Relaxed structures: ZrTi2N3

Films of ZrTi2N3 with (100) faces were cut to different thicknesses. Each has the bulk's composition, and bare surfaces. The in-plane lattice was held at the bulk's, and all atoms relaxed.

ZrTi2N3 (C2/m), relaxed in r2SCAN (VASP):
{"group": "C2/m", "cell": {"a": 13.509, "b": 3.09, "c": 6.18, "beta": 103.4}, "sites": [["N", "2b", 0, 0.5, 0], ["N", "2d", 0, 0.5, 0.5], ["N", "4i", 0.1629, 0, 0.8218], ["N", "4i", 0.1669, 0, 0.3466], ["Ti", "4i", 0.0008, 0, 0.7371], ["Ti", "4i", 0.1609, 0.5, 0.5785], ["Zr", "4i", 0.1644, 0.5, 0.0876]]}

ZrTi2N3 (C2/m), relaxed in PBEsol (VASP):
{"group": "C2/m", "cell": {"a": 13.405, "b": 3.064, "c": 6.132, "beta": 103.38}, "sites": [["N", "2b", 0, 0.5, 0], ["N", "2d", 0, 0.5, 0.5], ["N", "4i", 0.1621, 0, 0.8203], ["N", "4i", 0.167, 0, 0.3476], ["Ti", "4i", 0.0005, 0, 0.7385], ["Ti", "4i", 0.1618, 0.5, 0.5792], ["Zr", "4i", 0.165, 0.5, 0.0874]]}

The (100) surface of ZrTi2N3 (C2/m), 6.5 Å film, relaxed in r2SCAN (VASP):
12
Lattice="3.0899 0 0 0 6.1804 0 0 0 17.3563" pbc="T T F"
N 1.545 3.177 6.452
N 1.545 6.129 6.452
Zr 0 1.563 6.572
Ti 0 4.653 6.7
N 0 1.563 8.678
Ti 1.545 3.154 8.678
N 0 4.653 8.678
Ti 1.545 6.151 8.678
Ti 0 4.653 10.657
Zr 0 1.563 10.784
N 1.545 3.177 10.904
N 1.545 6.129 10.904

The (100) surface of ZrTi2N3 (C2/m), 6.5 Å film, relaxed in PBEsol (VASP):
12
Lattice="3.0637 0 0 0 6.1324 0 0 0 17.3563" pbc="T T F"
N 1.532 3.158 6.466
N 1.532 6.075 6.466
Zr 0 1.55 6.586
Ti 0 4.617 6.715
N 0 1.55 8.678
Ti 1.532 3.126 8.678
N 0 4.617 8.678
Ti 1.532 6.108 8.678
Ti 0 4.617 10.642
Zr 0 1.55 10.77
N 1.532 3.158 10.89
N 1.532 6.075 10.89

The (100) surface of ZrTi2N3 (C2/m), 13.0 Å film, relaxed in r2SCAN (VASP):
24
Lattice="3.0899 0 0 0 6.1804 0 0 0 23.8767" pbc="T T F"
Zr 0 1.559 6.527
N 1.545 3.177 6.452
N 1.545 6.125 6.452
Ti 0 4.65 6.688
N 0 1.558 8.602
Ti 1.545 3.168 8.676
N 0 4.65 8.674
Ti 1.545 6.132 8.67
Zr 0 1.532 10.797
N 1.545 3.17 10.824
Ti 0 4.677 10.753
N 1.545 6.123 10.865
N 0 4.745 13.012
Ti 1.545 0.011 13.124
N 0 1.517 13.053
Zr 1.545 3.156 13.08
N 1.545 0.038 15.203
Ti 0 1.52 15.201
Ti 0 4.736 15.207
N 1.545 3.13 15.274
Ti 1.545 0.037 17.189
N 0 1.511 17.424
Zr 1.545 3.128 17.35
N 0 4.743 17.425

The (100) surface of ZrTi2N3 (C2/m), 13.0 Å film, relaxed in PBEsol (VASP):
24
Lattice="3.0637 0 0 0 6.1324 0 0 0 23.8767" pbc="T T F"
N 1.532 3.158 6.489
N 1.532 6.07 6.491
Zr 0 1.547 6.564
Ti 0 4.613 6.731
N 0 1.546 8.629
Ti 1.532 3.134 8.703
N 0 4.614 8.701
Ti 1.532 6.093 8.7
Zr 0 1.523 10.81
N 1.532 3.153 10.828
Ti 0 4.638 10.769
N 1.532 6.069 10.876
N 0 1.499 13.049
N 0 4.714 13.001
Ti 1.532 0.013 13.108
Zr 1.532 3.128 13.066
N 1.532 0.037 15.176
Ti 0 1.517 15.174
N 1.532 3.106 15.248
Ti 0 4.691 15.177
Ti 1.532 0.038 17.146
Zr 1.532 3.104 17.313
N 0 1.494 17.388
N 0 4.714 17.386

The (100) surface of ZrTi2N3 (C2/m), 19.6 Å film, relaxed in r2SCAN (VASP):
36
Lattice="3.0899 0 0 0 6.1804 0 0 0 30.3972" pbc="T T F"
N 1.545 3.177 6.434
N 1.545 6.123 6.433
Zr 0 1.559 6.507
Ti 0 4.651 6.67
N 0 1.558 8.582
Ti 1.545 3.162 8.662
N 0 4.649 8.652
Ti 1.545 6.136 8.657
Ti 0 4.675 10.73
Zr 0 1.529 10.776
N 1.545 3.169 10.794
N 1.545 6.119 10.85
N 0 1.516 13.042
Zr 1.545 3.154 13.048
N 0 4.744 13.006
Ti 1.545 0.013 13.103
N 1.545 0.035 15.199
Ti 0 1.495 15.188
N 1.545 3.125 15.199
Ti 0 4.755 15.209
Ti 1.545 0.057 17.294
Zr 1.545 3.096 17.35
N 0 1.506 17.391
N 0 4.734 17.355
N 1.545 0.131 19.547
N 1.545 3.081 19.603
Zr 0 4.721 19.621
Ti 0 1.575 19.667
Ti 1.545 0.114 21.74
N 0 1.601 21.745
Ti 1.545 3.088 21.735
N 0 4.692 21.815
Ti 0 1.6 23.727
Zr 0 4.691 23.89
N 1.545 0.128 23.964
N 1.545 3.073 23.963

The (100) surface of ZrTi2N3 (C2/m), 19.6 Å film, relaxed in PBEsol (VASP):
36
Lattice="3.0637 0 0 0 6.1324 0 0 0 30.3972" pbc="T T F"
N 1.532 3.159 6.489
N 1.532 6.07 6.491
Zr 0 1.547 6.564
Ti 0 4.615 6.73
N 0 1.547 8.628
Ti 1.532 3.133 8.706
N 0 4.615 8.697
Ti 1.532 6.096 8.705
Zr 0 1.521 10.81
N 1.532 3.152 10.817
Ti 0 4.638 10.766
N 1.532 6.067 10.88
N 0 4.715 13.016
Ti 1.532 0.016 13.112
N 0 1.498 13.061
Zr 1.532 3.128 13.056
N 1.532 0.035 15.199
Ti 0 1.497 15.19
N 1.532 3.101 15.199
Ti 0 4.705 15.207
Ti 1.532 0.053 17.286
Zr 1.532 3.074 17.342
N 0 4.704 17.336
N 0 1.487 17.381
N 1.532 0.135 19.517
Ti 0 1.564 19.631
N 1.532 3.049 19.58
Zr 0 4.681 19.587
Ti 1.532 0.106 21.693
N 0 1.587 21.7
Ti 1.532 3.069 21.691
N 0 4.655 21.769
Ti 0 1.587 23.668
Zr 0 4.654 23.833
N 1.532 0.132 23.906
N 1.532 3.043 23.909
